Relaxed structures: Pt2NiCu3

Films of Pt2NiCu3 with (100) faces were cut to different thicknesses. Each has the bulk's composition, and bare surfaces. Indices refer to the conventional cell of the ordered crystal (C2/m). The in-plane lattice was held at the bulk's, and all atoms relaxed.

The (100) surface of Pt2NiCu3 (C2/m), 3.9 Å film, relaxed in r2SCAN:
6
Lattice="2.6738 0 0 0 7.2671 0 0 0 15.6001" pbc="T T F"
Pt 1.337 0.112 6.562
Cu 1.337 3.637 6.56
Ni 0 1.869 7.8
Cu 0 5.502 7.8
Cu 1.337 0.1 9.041
Pt 1.337 3.625 9.039

The (100) surface of Pt2NiCu3 (C2/m), 3.9 Å film, relaxed in PBEsol:
6
Lattice="2.6577 0 0 0 7.2391 0 0 0 15.6001" pbc="T T F"
Pt 1.329 0.103 6.56
Cu 1.329 3.624 6.568
Ni 0 1.861 7.8
Cu 0 5.481 7.8
Cu 1.329 0.099 9.032
Pt 1.329 3.62 9.04

The (100) surface of Pt2NiCu3 (C2/m), 7.8 Å film, relaxed in r2SCAN:
12
Lattice="2.6738 0 0 0 7.2671 0 0 0 19.51" pbc="T T F"
Pt 1.337 0.118 6.581
Cu 1.337 3.576 6.562
Cu 0 5.464 7.666
Ni 0 1.87 7.802
Cu 1.337 0.138 9.111
Pt 1.337 3.637 9.087
Cu 0 1.834 10.399
Pt 0 5.603 10.423
Ni 1.337 0.102 11.708
Cu 1.337 3.776 11.844
Pt 0 1.855 12.929
Cu 0 5.664 12.948

The (100) surface of Pt2NiCu3 (C2/m), 7.8 Å film, relaxed in PBEsol:
12
Lattice="2.6577 0 0 0 7.2391 0 0 0 19.51" pbc="T T F"
Pt 1.329 0.116 6.586
Cu 1.329 3.573 6.582
Cu 0 5.455 7.69
Ni 0 1.861 7.811
Cu 1.329 0.133 9.11
Pt 1.329 3.627 9.093
Cu 0 1.831 10.4
Pt 0 5.576 10.417
Ni 1.329 0.104 11.699
Cu 1.329 3.749 11.82
Pt 0 1.849 12.924
Cu 0 5.631 12.928

The (100) surface of Pt2NiCu3 (C2/m), 15.6 Å film, relaxed in r2SCAN:
24
Lattice="2.6738 0 0 0 7.2671 0 0 0 27.3299" pbc="T T F"
Cu 1.337 3.566 6.544
Pt 1.337 0.103 6.581
Cu 0 5.444 7.641
Ni 0 1.864 7.779
Cu 1.337 0.14 9.109
Pt 1.337 3.625 9.068
Cu 0 1.82 10.403
Pt 0 5.605 10.414
Ni 1.337 0.104 11.698
Cu 1.337 3.728 11.698
Pt 0 1.854 12.997
Cu 0 5.662 13.007
Cu 1.337 0.048 14.323
Pt 1.337 3.855 14.333
Cu 0 1.982 15.632
Ni 0 5.605 15.632
Pt 1.337 0.105 16.916
Cu 1.337 3.889 16.927
Cu 0 5.57 18.221
Pt 0 2.084 18.262
Ni 1.337 3.845 19.551
Cu 1.337 0.266 19.689
Pt 0 5.607 20.749
Cu 0 2.144 20.785

The (100) surface of Pt2NiCu3 (C2/m), 15.6 Å film, relaxed in PBEsol:
24
Lattice="2.6577 0 0 0 7.2391 0 0 0 27.3299" pbc="T T F"
Pt 1.329 0.107 6.599
Cu 1.329 3.575 6.581
Cu 0 5.445 7.686
Ni 0 1.863 7.801
Cu 1.329 0.141 9.121
Pt 1.329 3.621 9.091
Cu 0 1.821 10.417
Pt 0 5.586 10.424
Ni 1.329 0.106 11.707
Cu 1.329 3.718 11.708
Pt 0 1.852 13.001
Cu 0 5.636 13.007
Cu 1.329 0.052 14.323
Pt 1.329 3.835 14.329
Cu 0 1.969 15.622
Ni 0 5.581 15.623
Pt 1.329 0.102 16.906
Cu 1.329 3.867 16.913
Pt 0 2.066 18.239
Cu 0 5.546 18.209
Ni 1.329 3.825 19.529
Cu 1.329 0.242 19.643
Cu 0 2.112 20.749
Pt 0 5.58 20.731
